Cubic V3Ag3B from first principles

The starting structure is that of Nb3Ni3C (Fd-3m), with Nb replaced by V, C replaced by B, and Ni replaced by Ag.

VASP relaxed the atoms and the lattice in PBE, with PBE PAW potentials (B, V_pv, Ag), a 520 eV cutoff, Gaussian smearing of 0.1 eV and 4×4×4 k-points along the computed cell's own vectors. The spins are collinear and spin–orbit coupling is left out, so no moment has an orbital part. An atom's moment is the part within a sphere round it, so the atoms' moments needn't add up to the cell's. In a test, a search of spin orders like the one below ended with antiparallel spins for three in four known antiferromagnets, and with parallel ones for seven in eight ferromagnets.

Computing times, on virtual CPUs of a shared server
Method | k-points | Work | Runs | Total CPU time
PBE (VASP) | 4×4×4 | 1 cell of 28 atoms, relaxed | 4 | 5.5 h
A total includes any relaxation, mostly from another method's geometry, and further runs for band edges, spin states, other properties or references, whose cells and meshes can differ.

A machine-learned potential finds that the relaxed structure, once disturbed, distorts and gains about 53 meV per atom or more. The PBE formation energy is against the pure elements, each relaxed by the same method, and has no fitted corrections. In a test on known compounds, such values lay typically 0.05 eV per atom from measured enthalpies, and over 0.18 in one case of ten.

The crystal is cubic (Fd-3m). Its 28-atom cell in JSON:
{"lattice_angstrom": [[0.0, 5.9547, 5.9547], [5.9547, 0.0, 5.9547], [5.9547, 5.9547, 0.0]], "species": ["B", "B", "B", "B", "V", "V", "V", "V", "V", "V", "V", "V", "V", "V", "V", "V", "Ag", "Ag", "Ag", "Ag", "Ag", "Ag", "Ag", "Ag", "Ag", "Ag", "Ag", "Ag"], "fractional": [[0.125, 0.625, 0.625], [0.625, 0.125, 0.625], [0.625, 0.625, 0.125], [0.625, 0.625, 0.625], [0.3347, 0.3347, 0.6653], [0.6653, 0.6653, 0.3347], [0.3347, 0.6653, 0.3347], [0.6653, 0.3347, 0.6653], [0.6653, 0.3347, 0.3347], [0.3347, 0.6653, 0.6653], [0.9153, 0.9153, 0.5847], [0.5847, 0.5847, 0.9153], [0.9153, 0.5847, 0.9153], [0.5847, 0.9153, 0.5847], [0.5847, 0.9153, 0.9153], [0.9153, 0.5847, 0.5847], [0.625, 0.125, 0.125], [0.125, 0.625, 0.125], [0.125, 0.125, 0.625], [0.125, 0.125, 0.125], [0.2697, 0.9101, 0.9101], [0.9101, 0.2697, 0.9101], [0.9101, 0.9101, 0.2697], [0.9101, 0.9101, 0.9101], [0.9803, 0.3399, 0.3399], [0.3399, 0.9803, 0.3399], [0.3399, 0.3399, 0.9803], [0.3399, 0.3399, 0.3399]]}

Spin moments in μB, in the same order of atoms:
PBE: 0.00 0.00 0.00 0.00 0.00 0.00 0.00 0.00 0.00 0.00 0.00 0.00 0.00 0.00 0.00 0.00 0.00 0.00 0.00 0.00 0.00 0.00 0.00 0.00 0.00 0.00 0.00 0.00

Net spin moment of the 28-atom cell: PBE gives 0.00 μB
Formation energy: PBE gives 0.251 eV/atom
Volume: PBE gives 15.08 Å³ per atom

In PBE the state given has no atom with a moment of 0.1 μB or more, and no gap or one of under 0.1 eV. Its spins started with sizes of 2.5 μB on V. The crystal was first relaxed from a start with parallel spins, and two other patterns of signs were then tried at that geometry. The first state is the one given. The nearest other had antiparallel spins that cancel, and lay within 1 meV per atom of V of it, above or below. So small a difference leaves the true order open. The relaxation kept the symmetry of the atoms and their starting spins. Any distortions of under 0.02 Å were then averaged out.

As the formation energy is positive, the crystal is unstable against its elements in this method.